Relaxed structures: Ba2Sr2Cu

The amount of Au in Ba2Sr2Cu was varied, by putting it in place of one Cu atom in cells of 40 and 20 atoms. In each cell the atoms and the lattice relaxed.

Au substituting for Cu in Ba2Sr2Cu (P4/mmm), 12.5% Au, relaxed in r2SCAN:
{"group": "I4/mmm", "cell": {"a": 17.757, "c": 12.813}, "sites": [["Au", "2b", 0, 0, 0.5], ["Ba", "4d", 0, 0.5, 0.25], ["Ba", "4e", 0, 0, 0.2485], ["Ba", "8f", 0.25, 0.25, 0.25], ["Ba", "16n", 0, 0.2503, 0.2497], ["Cu", "2a", 0, 0, 0], ["Cu", "4c", 0, 0.5, 0], ["Cu", "8h", 0.2498, 0.2498, 0], ["Sr", "8h", 0.125, 0.125, 0], ["Sr", "8h", 0.1254, 0.1254, 0.5], ["Sr", "16l", 0.1249, 0.3749, 0.5]]}

Au substituting for Cu in Ba2Sr2Cu (P4/mmm), 12.5% Au, relaxed in PBEsol:
{"group": "I4/mmm", "cell": {"a": 17.353, "c": 12.496}, "sites": [["Au", "2b", 0, 0, 0.5], ["Ba", "4d", 0, 0.5, 0.25], ["Ba", "4e", 0, 0, 0.2481], ["Ba", "8f", 0.25, 0.25, 0.25], ["Ba", "16n", 0, 0.2502, 0.25], ["Cu", "2a", 0, 0, 0], ["Cu", "4c", 0, 0.5, 0], ["Cu", "8h", 0.2495, 0.2495, 0], ["Sr", "8h", 0.125, 0.125, 0], ["Sr", "8h", 0.1258, 0.1258, 0.5], ["Sr", "16l", 0.1249, 0.375, 0]]}

Au substituting for Cu in Ba2Sr2Cu (P4/mmm), 25% Au, relaxed in r2SCAN:
{"group": "I4/mmm", "cell": {"a": 12.564, "c": 12.826}, "sites": [["Au", "2a", 0, 0, 0], ["Ba", "4d", 0, 0.5, 0.25], ["Ba", "4e", 0, 0, 0.2515], ["Ba", "8f", 0.25, 0.25, 0.25], ["Cu", "2b", 0, 0, 0.5], ["Cu", "4c", 0, 0.5, 0], ["Sr", "8i", 0, 0.2507, 0], ["Sr", "8j", 0, 0.2502, 0.5]]}

Au substituting for Cu in Ba2Sr2Cu (P4/mmm), 25% Au, relaxed in PBEsol:
{"group": "I4/mmm", "cell": {"a": 12.285, "c": 12.512}, "sites": [["Au", "2a", 0, 0, 0], ["Ba", "4d", 0, 0.5, 0.25], ["Ba", "4e", 0, 0, 0.252], ["Ba", "8f", 0.25, 0.25, 0.25], ["Cu", "2b", 0, 0, 0.5], ["Cu", "4c", 0, 0.5, 0], ["Sr", "8i", 0, 0.2514, 0], ["Sr", "8j", 0, 0.2502, 0.5]]}
